Relaxed structures: K2BaMnV2O8

In K2BaMnV2O8, every Ba atom was replaced by Ca, Sr or Pb. Each began in the structure of K2BaMnV2O8, and the atoms and the lattice relaxed within its symmetry.

K2BaMnV2O8 (P-3m1), spin-polarized, relaxed in HSE06 (VASP):
{"group": "P-3m1", "cell": {"a": 5.727, "c": 7.382}, "sites": [["Ba", "1a", 0, 0, 0], ["K", "2d", "1/3", "2/3", 0.3414], ["Mn", "1b", 0, 0, 0.5], ["O", "2d", "1/3", "2/3", 0.9934], ["O", "6i", 0.1706, 0.3413, 0.6884], ["V", "2d", "1/3", "2/3", 0.7682]]}

K2BaMnV2O8 (P-3m1), spin-polarized, relaxed in PBEsol (Quantum ESPRESSO):
{"group": "P-3m1", "cell": {"a": 5.65, "c": 7.302}, "sites": [["Ba", "1a", 0, 0, 0], ["K", "2d", "1/3", "2/3", 0.3443], ["Mn", "1b", 0, 0, 0.5], ["O", "2d", "1/3", "2/3", 0.9974], ["O", "6i", 0.1676, 0.3352, 0.6846], ["V", "2d", "1/3", "2/3", 0.7676]]}

K2CaMnV2O8 (P-3m1), spin-polarized, unstable to distortion according to a learned potential, relaxed in PBEsol (Quantum ESPRESSO):
{"group": "P-3m1", "cell": {"a": 5.577, "c": 7.013}, "sites": [["Ca", "1a", 0, 0, 0], ["K", "2d", "1/3", "2/3", 0.3634], ["Mn", "1b", 0, 0, 0.5], ["O", "2d", "1/3", "2/3", 0.024], ["O", "6i", 0.1642, 0.3284, 0.7035], ["V", "2d", "1/3", "2/3", 0.7883]]}

K2CaMnV2O8 (P-3m1), spin-polarized, unstable to distortion according to a learned potential, relaxed in r2SCAN (VASP):
{"group": "P-3m1", "cell": {"a": 5.618, "c": 7.072}, "sites": [["Ca", "1a", 0, 0, 0], ["K", "2d", "1/3", "2/3", 0.363], ["Mn", "1b", 0, 0, 0.5], ["O", "2d", "1/3", "2/3", 0.0229], ["O", "6i", 0.1654, 0.3309, 0.7044], ["V", "2d", "1/3", "2/3", 0.7886]]}

K2SrMnV2O8 (P-3m1), spin-polarized, unstable to distortion according to a learned potential, relaxed in PBEsol (Quantum ESPRESSO):
{"group": "P-3m1", "cell": {"a": 5.606, "c": 7.143}, "sites": [["K", "2d", "1/3", "2/3", 0.3544], ["Mn", "1b", 0, 0, 0.5], ["O", "2d", "1/3", "2/3", 0.0122], ["O", "6i", 0.1658, 0.3317, 0.6946], ["Sr", "1a", 0, 0, 0], ["V", "2d", "1/3", "2/3", 0.779]]}

K2SrMnV2O8 (P-3m1), spin-polarized, unstable to distortion according to a learned potential, relaxed in r2SCAN (VASP):
{"group": "P-3m1", "cell": {"a": 5.65, "c": 7.207}, "sites": [["K", "2d", "1/3", "2/3", 0.3541], ["Mn", "1b", 0, 0, 0.5], ["O", "2d", "1/3", "2/3", 0.0108], ["O", "6i", 0.1671, 0.3343, 0.6953], ["Sr", "1a", 0, 0, 0], ["V", "2d", "1/3", "2/3", 0.779]]}

K2PbMnV2O8 (P-3m1), spin-polarized, unstable to distortion according to a learned potential, relaxed in PBEsol (Quantum ESPRESSO):
{"group": "P-3m1", "cell": {"a": 5.618, "c": 7.151}, "sites": [["K", "2d", "1/3", "2/3", 0.3527], ["Mn", "1b", 0, 0, 0.5], ["O", "2d", "1/3", "2/3", 0.0115], ["O", "6i", 0.1663, 0.3326, 0.6927], ["Pb", "1a", 0, 0, 0], ["V", "2d", "1/3", "2/3", 0.7788]]}

K2PbMnV2O8 (P-3m1), spin-polarized, unstable to distortion according to a learned potential, relaxed in r2SCAN (VASP):
{"group": "P-3m1", "cell": {"a": 5.663, "c": 7.208}, "sites": [["K", "2d", "1/3", "2/3", 0.3526], ["Mn", "1b", 0, 0, 0.5], ["O", "2d", "1/3", "2/3", 0.0102], ["O", "6i", 0.1675, 0.3351, 0.6938], ["Pb", "1a", 0, 0, 0], ["V", "2d", "1/3", "2/3", 0.7789]]}

K2PbMnV2O8 (P-3m1), held on the lattice of K2BaMnV2O8, spin-polarized, relaxed in HSE06 (VASP):
{"group": "P-3m1", "cell": {"a": 5.727, "c": 7.382}, "sites": [["K", "2d", "1/3", "2/3", 0.3429], ["Mn", "1b", 0, 0, 0.5], ["O", "2d", "1/3", "2/3", 0.9995], ["O", "6i", 0.1698, 0.3395, 0.695], ["Pb", "1a", 0, 0, 0], ["V", "2d", "1/3", "2/3", 0.7754]]}

K2PbMnV2O8 (P-3m1), held on the lattice of K2BaMnV2O8, spin-polarized, relaxed in PBEsol (Quantum ESPRESSO):
{"group": "P-3m1", "cell": {"a": 5.65, "c": 7.302}, "sites": [["K", "2d", "1/3", "2/3", 0.3464], ["Mn", "1b", 0, 0, 0.5], ["O", "2d", "1/3", "2/3", 0.0043], ["O", "6i", 0.1668, 0.3337, 0.6916], ["Pb", "1a", 0, 0, 0], ["V", "2d", "1/3", "2/3", 0.7756]]}

K2PbMnV2O8 (P-3m1), held on the lattice of K2BaMnV2O8, spin-polarized, relaxed in r2SCAN (VASP):
{"group": "P-3m1", "cell": {"a": 5.695, "c": 7.358}, "sites": [["K", "2d", "1/3", "2/3", 0.3465], ["Mn", "1b", 0, 0, 0.5], ["O", "2d", "1/3", "2/3", 0.0033], ["O", "6i", 0.1681, 0.3361, 0.6927], ["Pb", "1a", 0, 0, 0], ["V", "2d", "1/3", "2/3", 0.7757]]}
